Relaxed structures: Ge2Si3C3Sn2

In Ge2Si3C3Sn2, every Ge atom was replaced by Zr or Pb. Each began in the structure of Ge2Si3C3Sn2, and the atoms and the lattice relaxed within its symmetry.

Ge2Si3C3Sn2 (P3m1), unstable to distortion according to a learned potential, relaxed in rev-vdW-DF2 (VASP):
{"group": "P3m1", "cell": {"a": 3.318, "c": 17.753}, "sites": [["C", "1b", "1/3", "2/3", 0.5798], ["C", "1b", "1/3", "2/3", 0.9592], ["C", "1c", "2/3", "1/3", 0.099], ["Ge", "1a", 0, 0, 0.2751], ["Ge", "1c", "2/3", "1/3", 0.7793], ["Si", "1a", 0, 0, 0.1347], ["Si", "1b", "1/3", "2/3", 0.853], ["Si", "1c", "2/3", "1/3", 0.9936], ["Sn", "1b", "1/3", "2/3", 0.4511], ["Sn", "1c", "2/3", "1/3", 0.6251]]}

Pb2Si3C3Sn2 (P3m1), unstable to distortion according to a learned potential, relaxed in rev-vdW-DF2 (VASP):
{"group": "P3m1", "cell": {"a": 3.242, "c": 20.617}, "sites": [["C", "1b", "1/3", "2/3", 0.5497], ["C", "1b", "1/3", "2/3", 0.9854], ["C", "1c", "2/3", "1/3", 0.1068], ["Pb", "1a", 0, 0, 0.2721], ["Pb", "1c", "2/3", "1/3", 0.7484], ["Si", "1a", 0, 0, 0.1362], ["Si", "1b", "1/3", "2/3", 0.8932], ["Si", "1c", "2/3", "1/3", 0.0147], ["Sn", "1b", "1/3", "2/3", 0.445], ["Sn", "1c", "2/3", "1/3", 0.5985]]}

Zr2Si3C3Sn2 (P3m1), held on the lattice of Ge2Si3C3Sn2, relaxed in rev-vdW-DF2 (VASP):
{"group": "P3m1", "cell": {"a": 3.318, "c": 17.754}, "sites": [["C", "1b", "1/3", "2/3", 0.5449], ["C", "1b", "1/3", "2/3", 0.9766], ["C", "1c", "2/3", "1/3", 0.1131], ["Si", "1a", 0, 0, 0.1469], ["Si", "1b", "1/3", "2/3", 0.8727], ["Si", "1c", "2/3", "1/3", 0.0086], ["Sn", "1b", "1/3", "2/3", 0.4283], ["Sn", "1c", "2/3", "1/3", 0.5976], ["Zr", "1a", 0, 0, 0.2995], ["Zr", "1c", "2/3", "1/3", 0.7618]]}
